Relaxed structures: La5Pb3S

One point defect at a time was put into La5Pb3S: S interstitial; H interstitial. The perfect cell has 36 atoms. Its lattice was held, and the atoms relaxed.

A neutral S interstitial in La5Pb3S (P63/mcm), 36-atom cell, relaxed in r2SCAN (doubtful: a reported test of magnetic order or of stability may not show what is said of it):
37
Lattice="9.6669 0 0 -4.8335 8.3718 0 0 0 14.307" pbc="T T T"
La 3.638 6.301 1.635
Pb 1.867 3.234 1.681
Pb 6.698 5.01 1.668
Pb 0.99 8.306 1.668
La 8.461 1.985 1.771
La -2.511 8.32 1.771
La 5.053 2.566 3.535
La -0.305 5.659 3.535
S 4.756 8.238 3.555
Pb 2.69 4.659 4.357
La 1.093 1.894 5.249
Pb 7.716 3.267 5.449
La 5.877 6.261 5.44
La 2.483 8.22 5.44
Pb -1.029 8.316 5.449
S 3.298 5.713 6.716
La 4.539 3.008 7.056
La 0.335 5.435 7.056
S 0.055 0.095 7.212
La 2.396 0.015 8.895
Pb 5.819 0.059 8.892
La -1.185 2.082 8.895
Pb -2.858 5.069 8.892
Pb 1.918 3.321 9.148
La 3.708 6.422 9.283
La 4.915 2.777 10.697
La -0.052 5.645 10.697
S 0.076 0.131 10.778
Pb 3.844 0.021 12.524
La 7.332 0.054 12.533
La 1.215 2.104 12.513
Pb -1.903 3.339 12.524
Pb 2.947 5.104 12.491
La -3.619 6.376 12.533
S 0.017 0.03 14.286
La 4.815 2.784 14.265
La 0.004 5.562 14.265

A neutral S interstitial in La5Pb3S (P63/mcm), 36-atom cell, relaxed in PBEsol (doubtful: a reported test of magnetic order or of stability may not show what is said of it):
37
Lattice="9.5794 0 0 -4.7897 8.296 0 0 0 13.9082" pbc="T T T"
Pb 1.844 3.193 1.61
Pb 6.628 4.961 1.621
La 3.613 6.258 1.561
Pb 0.982 8.221 1.621
La 8.382 1.966 1.734
La -2.488 8.242 1.734
La 5.009 2.529 3.447
La -0.314 5.602 3.447
S 4.711 8.16 3.445
Pb 2.668 4.621 4.21
La 1.082 1.875 5.109
Pb 7.644 3.238 5.321
La 5.813 6.205 5.277
La 2.467 8.137 5.277
Pb -1.018 8.239 5.321
S 3.265 5.656 6.533
La 4.475 2.991 6.843
La 0.353 5.371 6.843
S 0.037 0.065 7.013
Pb 5.751 0.062 8.622
Pb -2.822 5.011 8.622
La 2.364 0.013 8.653
La -1.171 2.054 8.653
Pb 1.899 3.289 8.912
La 3.682 6.377 9.052
La 4.882 2.76 10.396
La -0.05 5.608 10.396
S 0.089 0.153 10.487
Pb 2.92 5.057 12.146
Pb 3.812 0.026 12.173
La 7.276 0.058 12.183
La 1.21 2.095 12.184
Pb -1.883 3.314 12.173
La -3.588 6.33 12.183
S 0.025 0.043 13.885
La 4.776 2.752 13.868
La -0.005 5.512 13.868

A neutral H interstitial in La5Pb3S (P63/mcm), 36-atom cell, relaxed in r2SCAN:
37
Lattice="9.6669 0 0 -4.8335 8.3718 0 0 0 14.307" pbc="T T T"
S -4.812 8.359 0.014
Pb -2.795 5.055 1.607
La 2.384 0.004 1.797
Pb 5.868 0.006 1.824
La -1.167 2.04 1.773
Pb 1.921 3.311 1.785
La 3.725 6.301 1.871
S 0 0.018 3.577
La 4.833 2.919 3.577
H 4.833 5.195 3.577
La 0 5.553 3.577
Pb 3.798 0.006 5.329
La 5.942 6.301 5.283
La 7.283 0.004 5.357
La 1.167 2.04 5.381
Pb 7.746 3.311 5.369
Pb 2.795 5.055 5.547
S 4.812 8.359 7.14
La 4.834 2.757 7.165
La -0.101 5.633 7.182
La 2.33 0.001 8.941
La 8.491 2.023 8.937
Pb 1.899 3.319 8.924
La 3.648 6.329 8.935
Pb 5.835 -0.001 8.97
Pb 6.725 5.048 8.961
La 4.833 2.79 10.73
La 0 5.561 10.73
S 4.833 8.362 10.73
Pb 3.831 -0.001 12.49
La 7.337 0.001 12.52
La 1.176 2.023 12.524
Pb -1.899 3.319 12.536
Pb 2.942 5.048 12.499
La -3.648 6.329 12.525
La 4.832 2.757 14.296
La 0.101 5.633 14.279

A neutral H interstitial in La5Pb3S (P63/mcm), 36-atom cell, relaxed in PBEsol:
37
Lattice="9.5794 0 0 -4.7897 8.296 0 0 0 13.9082" pbc="T T T"
S -4.774 8.288 0.009
Pb -2.798 4.981 1.557
La -1.158 2.01 1.731
Pb 1.895 3.276 1.728
La 2.344 -0.001 1.754
Pb 5.81 0.003 1.807
La 3.677 6.25 1.779
La 4.79 2.885 3.477
H 4.79 5.157 3.477
La 0 5.48 3.477
S -4.79 8.294 3.477
Pb 3.769 0.003 5.148
La 7.236 -0.001 5.201
La 1.158 2.01 5.224
Pb 7.684 3.276 5.226
La 5.902 6.25 5.175
Pb 2.798 4.981 5.397
S 4.774 8.288 6.945
La 4.811 2.697 6.96
La -0.091 5.616 6.974
Pb 1.892 3.305 8.63
La 2.311 0.008 8.701
La -1.16 2.011 8.679
Pb 6.667 5.01 8.696
La 3.628 6.286 8.693
Pb 5.792 -0.001 8.753
S 0 0.008 10.431
La 4.79 2.793 10.431
La 0 5.485 10.431
Pb 3.788 -0.001 12.109
La 7.269 0.008 12.162
La 1.16 2.011 12.184
Pb -1.892 3.305 12.233
Pb 2.912 5.01 12.167
La -3.628 6.286 12.17
La 4.768 2.697 13.902
La 0.091 5.616 13.888
